Relaxed structures: MgCdZn4Te6

In MgCdZn4Te6, every Te atom was replaced by O, S or Se. Each began in the structure of MgCdZn4Te6, and the atoms and the lattice relaxed within its symmetry.

MgCdZn4Te6 (Pmm2), relaxed in PBEsol:
{"group": "Pmm2", "cell": {"a": 4.369, "b": 4.369, "c": 18.717}, "sites": [["Cd", "1d", 0.5, 0.5, 0.6628], ["Mg", "1d", 0.5, 0.5, 0.0043], ["Te", "1b", 0, 0.5, 0.2537], ["Te", "1b", 0, 0.5, 0.5703], ["Te", "1b", 0, 0.5, 0.9134], ["Te", "1c", 0.5, 0, 0.0951], ["Te", "1c", 0.5, 0, 0.4122], ["Te", "1c", 0.5, 0, 0.7552], ["Zn", "1a", 0, 0, 0.1744], ["Zn", "1a", 0, 0, 0.4916], ["Zn", "1a", 0, 0, 0.834], ["Zn", "1d", 0.5, 0.5, 0.333]]}

MgCdZn4O6 (Pmm2), relaxed in PBEsol:
{"group": "Pmm2", "cell": {"a": 3.271, "b": 3.272, "c": 13.927}, "sites": [["Cd", "1d", 0.5, 0.5, 0.3334], ["Mg", "1d", 0.5, 0.5, 0.9923], ["O", "1b", 0, 0.5, 0.2303], ["O", "1b", 0, 0.5, 0.595], ["O", "1b", 0, 0.5, 0.9132], ["O", "1c", 0.5, 0, 0.0712], ["O", "1c", 0.5, 0, 0.4365], ["O", "1c", 0.5, 0, 0.7537], ["Zn", "1a", 0, 0, 0.1511], ["Zn", "1a", 0, 0, 0.5155], ["Zn", "1a", 0, 0, 0.8334], ["Zn", "1d", 0.5, 0.5, 0.6743]]}

MgCdZn4S6 (Pmm2), relaxed in PBEsol:
{"group": "Pmm2", "cell": {"a": 3.862, "b": 3.862, "c": 16.569}, "sites": [["Cd", "1d", 0.5, 0.5, 0.6632], ["Mg", "1d", 0.5, 0.5, 0.0055], ["S", "1b", 0, 0.5, 0.2524], ["S", "1b", 0, 0.5, 0.5674], ["S", "1b", 0, 0.5, 0.9166], ["S", "1c", 0.5, 0, 0.0944], ["S", "1c", 0.5, 0, 0.4101], ["S", "1c", 0.5, 0, 0.7591], ["Zn", "1a", 0, 0, 0.1735], ["Zn", "1a", 0, 0, 0.489], ["Zn", "1a", 0, 0, 0.8375], ["Zn", "1d", 0.5, 0.5, 0.3312]]}

MgCdZn4Se6 (Pmm2), relaxed in PBEsol:
{"group": "Pmm2", "cell": {"a": 4.057, "b": 4.058, "c": 17.395}, "sites": [["Cd", "1d", 0.5, 0.5, 0.6633], ["Mg", "1d", 0.5, 0.5, 0.005], ["Se", "1b", 0, 0.5, 0.2526], ["Se", "1b", 0, 0.5, 0.5687], ["Se", "1b", 0, 0.5, 0.9158], ["Se", "1c", 0.5, 0, 0.0942], ["Se", "1c", 0.5, 0, 0.4109], ["Se", "1c", 0.5, 0, 0.7578], ["Zn", "1a", 0, 0, 0.1734], ["Zn", "1a", 0, 0, 0.4901], ["Zn", "1a", 0, 0, 0.8365], ["Zn", "1d", 0.5, 0.5, 0.3317]]}
